Relaxed structures: SnSe2

In a sheet of SnSe2, every Sn atom was replaced by Ti or Zr. Each began in the structure of SnSe2, and the atoms and the in-plane lattice relaxed within its symmetry.

A sheet of TiSe2, held on the lattice of SnSe2, relaxed in PBEsol (VASP):
3
Lattice="3.8036 0 0 -1.9018 3.294 0 0 0 16.1836" pbc="T T F"
Se 1.902 1.098 6.693
Ti 0 0 8.092
Se 0 2.196 9.491
